Relaxed structures: CuMoO4

Films of CuMoO4 with (001) faces were cut to different thicknesses. Each has the bulk's composition, and bare surfaces. The in-plane lattice was held at the bulk's, and all atoms relaxed.

CuMoO4 (P-1), spin-polarized, not the ground state, relaxed in HSE06:
{"group": "P-1", "cell": {"a": 4.853, "b": 4.86, "c": 5.978, "alpha": 88.2, "beta": 78.21, "gamma": 85.94}, "sites": [["Cu", "2i", 0.014, 0.246, 0.3486], ["Mo", "2i", 0.4617, 0.2612, 0.8285], ["O", "2i", 0.2341, 0.8971, 0.3771], ["O", "2i", 0.2541, 0.436, 0.6592], ["O", "2i", 0.2871, 0.9639, 0.9132], ["O", "2i", 0.2931, 0.4272, 0.1251]]}

The (001) surface of CuMoO4 (P-1), 5.8 Å film, spin-polarized, not the ground state, relaxed in HSE06:
12
Lattice="4.8603 -0.0499 0 -0.2966 4.8432 0 0 0 17.4107" pbc="T T F"
O 0.437 0.327 6.605
O 2.134 2.648 6.605
Cu 3.567 3.884 7.309
Mo 1.286 1.487 7.581
O 2.764 0.433 8.09
O 4.668 2.492 8.09
O 0.333 0.458 9.321
O 2.238 2.517 9.321
Mo 3.716 1.462 9.83
Cu 1.137 3.909 10.101
O 2.867 0.302 10.806
O 4.564 2.623 10.806

The (001) surface of CuMoO4 (P-1), 5.8 Å film, spin-polarized, not the ground state, relaxed in PBEsol:
12
Lattice="4.8439 0 0 -0.247 4.6937 0 0 0 17.4107" pbc="T T F"
O 0.438 0.263 6.602
O 2.154 2.647 6.602
Cu 3.595 3.802 7.129
Mo 1.296 1.455 7.599
O 2.809 0.438 8.095
O 4.627 2.473 8.095
O 0.387 0.438 9.316
O 2.205 2.473 9.316
Mo 3.718 1.455 9.812
Cu 1.173 3.802 10.281
O 2.86 0.263 10.809
O 4.576 2.647 10.809

The (001) surface of CuMoO4 (P-1), 5.8 Å film, spin-polarized, not the ground state, relaxed in r2SCAN:
12
Lattice="4.8577 0.0031 0 -0.2447 4.7403 0 0 0 17.4107" pbc="T T F"
O 0.436 0.286 6.593
O 2.165 2.655 6.593
Cu 3.607 3.842 7.167
Mo 1.301 1.471 7.578
O 2.795 0.441 8.091
O 4.664 2.503 8.091
O 0.367 0.44 9.32
O 2.235 2.501 9.32
Mo 3.73 1.472 9.833
Cu 1.179 3.841 10.243
O 2.865 0.287 10.818
O 4.594 2.657 10.818

The (001) surface of CuMoO4 (P-1), 11.6 Å film, spin-polarized, not the ground state, relaxed in HSE06:
24
Lattice="4.8603 -0.0499 0 -0.2966 4.8432 0 0 0 23.2088" pbc="T T F"
O 0.545 0.536 6.609
O 2.245 2.862 6.586
Cu 3.682 4.091 7.143
Mo 1.329 1.77 7.587
O 2.873 0.595 8.02
O -0.129 2.739 8.039
O 0.31 0.51 9.226
O 2.141 2.421 9.376
Mo 3.676 1.217 9.735
O 2.966 -0.013 10.73
Cu 1.204 3.532 10.684
O 4.425 2.445 10.887
O 0.498 4.426 12.321
O 2.254 2.041 12.478
Cu 3.719 3.339 12.525
Mo 1.544 0.812 13.474
O 2.783 4.45 13.833
O 0.05 1.568 13.983
O 2.347 1.433 15.189
O 0.192 4.182 15.17
Mo 3.891 0.258 15.622
Cu 1.242 2.781 16.066
O 4.675 1.492 16.599
O 2.678 4.01 16.623

The (001) surface of CuMoO4 (P-1), 11.6 Å film, spin-polarized, not the ground state, relaxed in PBEsol:
24
Lattice="4.8439 0 0 -0.247 4.6937 0 0 0 23.2088" pbc="T T F"
O 0.437 0.238 6.632
O 2.156 2.604 6.625
Cu 3.613 3.74 7.106
Mo 1.27 1.448 7.637
O 2.816 0.377 8.086
O 4.609 2.429 8.147
O 0.364 0.301 9.283
O 2.127 2.288 9.395
Mo 3.698 1.17 9.755
Cu 1.236 3.427 10.678
O 2.714 4.62 10.78
O 4.483 2.367 10.931
O 0.493 4.345 12.278
O 2.262 2.092 12.428
Cu 3.741 3.285 12.53
Mo 1.525 0.849 13.454
O 2.85 4.424 13.814
O 0.016 1.718 13.926
O 2.408 1.642 15.123
O 0.367 4.284 15.061
Mo 3.953 0.571 15.572
Cu 1.364 2.973 16.103
O -0.057 1.781 16.577
O 2.82 4.108 16.584

The (001) surface of CuMoO4 (P-1), 11.6 Å film, spin-polarized, not the ground state, relaxed in r2SCAN:
24
Lattice="4.8577 0.0031 0 -0.2447 4.7403 0 0 0 23.2088" pbc="T T F"
O 0.498 0.295 6.627
O 2.224 2.663 6.603
Cu 3.68 3.834 7.125
Mo 1.326 1.524 7.611
O 2.86 0.417 8.065
O 4.688 2.492 8.112
O 0.365 0.327 9.276
O 2.165 2.317 9.382
Mo 3.724 1.173 9.771
Cu 1.239 3.458 10.672
O 2.735 4.68 10.781
O 4.494 2.387 10.923
O 0.501 4.395 12.286
O 2.26 2.102 12.427
Cu 3.755 3.325 12.537
Mo 1.515 0.87 13.438
O 2.83 4.466 13.826
O 0.017 1.712 13.933
O 2.38 1.626 15.144
O 0.306 4.291 15.097
Mo 3.913 0.518 15.598
Cu 1.314 2.949 16.083
O 4.742 1.748 16.582
O 2.771 4.119 16.606

The (001) surface of CuMoO4 (P-1), 17.4 Å film, spin-polarized, not the ground state, relaxed in HSE06:
36
Lattice="4.8603 -0.0499 0 -0.2966 4.8432 0 0 0 29.0069" pbc="T T F"
O 0.571 0.683 6.581
O 2.273 3.006 6.561
Cu 3.709 4.236 7.109
Mo 1.354 1.916 7.561
O 2.897 0.739 7.99
O -0.103 2.886 8.009
O 0.334 0.652 9.194
O 2.164 2.562 9.354
Mo 3.698 1.353 9.705
O 2.989 0.126 10.701
Cu 1.226 3.679 10.664
O 4.454 2.581 10.857
O 0.512 4.576 12.293
O 2.276 2.158 12.503
Cu 3.74 3.456 12.471
Mo 1.518 0.952 13.493
O 2.815 4.542 13.777
O 0.038 1.714 13.991
O 0.244 4.286 15.016
O 2.327 1.408 15.23
Mo 3.921 0.154 15.514
Cu 1.402 2.494 16.536
O 2.866 3.792 16.504
O 4.63 1.373 16.714
O 0.689 3.369 18.149
O 2.45 0.98 18.305
Cu 3.916 2.271 18.343
Mo 1.444 4.597 19.302
O 2.978 3.388 19.653
O 0.245 0.505 19.813
O 2.541 0.368 21.016
O 0.385 3.114 20.998
Mo 3.788 4.034 21.446
Cu 1.434 1.714 21.898
O 0.007 0.473 22.426
O 2.869 2.943 22.446

The (001) surface of CuMoO4 (P-1), 17.4 Å film, spin-polarized, not the ground state, relaxed in PBEsol:
36
Lattice="4.8439 0 0 -0.247 4.6937 0 0 0 29.0069" pbc="T T F"
O 0.436 0.252 6.631
O 2.155 2.614 6.62
Cu 3.612 3.751 7.095
Mo 1.267 1.464 7.635
O 2.815 0.387 8.084
O 4.607 2.442 8.145
O 0.361 0.309 9.284
O 2.121 2.299 9.395
Mo 3.689 1.173 9.745
Cu 1.219 3.447 10.669
O 2.706 4.631 10.78
O 4.475 2.373 10.927
O 0.484 4.351 12.29
O 2.248 2.073 12.469
Cu 3.718 3.287 12.48
Mo 1.48 0.858 13.494
O 2.849 4.372 13.795
O -0.017 1.676 14.002
O 0.358 4.145 15.004
O 2.336 1.449 15.212
Mo 3.952 0.27 15.513
Cu 1.467 2.534 16.527
O 2.937 3.748 16.538
O 4.701 1.47 16.717
O 0.71 3.448 18.08
O 2.479 1.19 18.226
Cu 3.966 2.374 18.338
Mo 1.496 4.648 19.262
O 3.064 3.522 19.612
O 0.228 0.819 19.723
O 2.617 0.74 20.923
O 0.578 3.379 20.862
Mo 3.918 4.357 21.371
Cu 1.573 2.07 21.912
O 0.152 0.875 22.376
O 3.03 3.207 22.387

The (001) surface of CuMoO4 (P-1), 17.4 Å film, spin-polarized, not the ground state, relaxed in r2SCAN:
36
Lattice="4.8577 0.0031 0 -0.2447 4.7403 0 0 0 29.0069" pbc="T T F"
O 0.537 0.322 6.627
O 2.263 2.689 6.604
Cu 3.72 3.86 7.12
Mo 1.362 1.553 7.613
O 2.898 0.44 8.064
O 4.726 2.518 8.11
O 0.399 0.346 9.273
O 2.198 2.334 9.388
Mo 3.756 1.182 9.768
Cu 1.274 3.473 10.687
O 2.771 4.692 10.782
O 4.529 2.398 10.922
O 0.536 4.403 12.299
O 2.282 2.095 12.454
Cu 3.784 3.321 12.503
Mo 1.509 0.897 13.481
O 2.87 4.418 13.801
O 0.007 1.691 13.967
O 0.339 4.188 15.039
O 2.334 1.464 15.206
Mo 3.94 0.245 15.526
Cu 1.42 2.561 16.504
O 2.921 3.787 16.553
O 4.668 1.479 16.708
O 0.674 3.484 18.084
O 2.433 1.19 18.225
Cu 3.929 2.409 18.32
Mo 1.448 4.7 19.238
O 3.006 3.548 19.619
O 0.191 0.793 19.734
O 2.551 0.702 20.943
O 0.478 3.364 20.897
Mo 3.842 4.329 21.394
Cu 1.484 2.022 21.887
O 0.054 0.816 22.38
O 2.94 3.193 22.402
